Monoclinic Ca4SnGeS6 from first principles

This crystal was derived from Ca2SnTe3 (Immm) by replacing 50% of the Sn by Ge in an ordered pattern, then replacing Te by S.

How was it computed?
HSE06: hybrid DFT (our DFT code), gave the structure
r2SCAN: meta-GGA DFT (our DFT code), relaxed for itself
SevenNet-l3i5: machine-learned potential, relaxed for itself

Computing times, on virtual CPUs of a shared AMD EPYC server
Method | k-points | One run
HSE06 (our DFT code) | 4×4×4 | 95 s on 2 CPUs
r2SCAN (our DFT code) | 4×4×4 | 75 s on 1 CPU
SCAN+rVV10 (VASP) | 4×4×4 | not given
revTPSS (VASP) | 4×4×4 | not given
DD-r2SCANH (our DFT code) | 2×2×2 | 62 s on 1 CPU
SevenNet-l3i5 | n/a | under 1 s on 1 CPU
One run is the wall time to compute the 12-atom cell from scratch, at fixed geometry with those k-points, plus any analysis of its bands, orbitals and charges, which differs between methods. One run of DD-r2SCANH (our DFT code) leaves out the run for its permittivity.

A machine-learned potential finds that this structure, once disturbed, distorts and gains at least 7 meV per atom. The formation energy's elemental references include the S8 molecule.

Where are the atoms?
data_Ca4SnGeS6
_symmetry_space_group_name_H-M 'C2/m'
_symmetry_Int_Tables_number 12
_cell_length_a 6.955
_cell_length_b 12.104
_cell_length_c 6.951
_cell_angle_alpha 90
_cell_angle_beta 109.26
_cell_angle_gamma 90
loop_
_atom_site_label
_atom_site_fract_x
_atom_site_fract_y
_atom_site_fract_z
Ca1 0 0.1661 0.5
Ca2 0 0.3351 0
Ge1 0 0 0
Sn1 0 0.5 0.5
S1 0.2422 0 0.7563
S2 0.2427 0.1669 0.2444

Ca has 6 S at 2.83 to 2.89 Å; Sn has 6 S at 2.89 to 2.91 Å; Ge has 6 S at 2.76 to 2.82 Å.

What does the calculation predict?
Property | HSE06 | r2SCAN | SevenNet-l3i5
Band gap (eV) | 2.00 | 1.65 | n/a
Formation energy (eV/atom) | −1.607 | −1.719 | −1.491
Volume per atom (Å³) | 23.02 | 23.01 | 23.35
Bulk modulus (GPa) | n/a | n/a | 53
Harmonic-mean hole mass (m_e) | 0.37 | 0.36 | n/a
Highest TO phonon at Γ (cm⁻¹) | n/a | n/a | 241

In HSE06 the gap is indirect.

What is known of its stability?
At 0 K, PBEsol in our DFT code finds it unstable, with imaginary vibration at the zone centre (down to 92i cm⁻¹).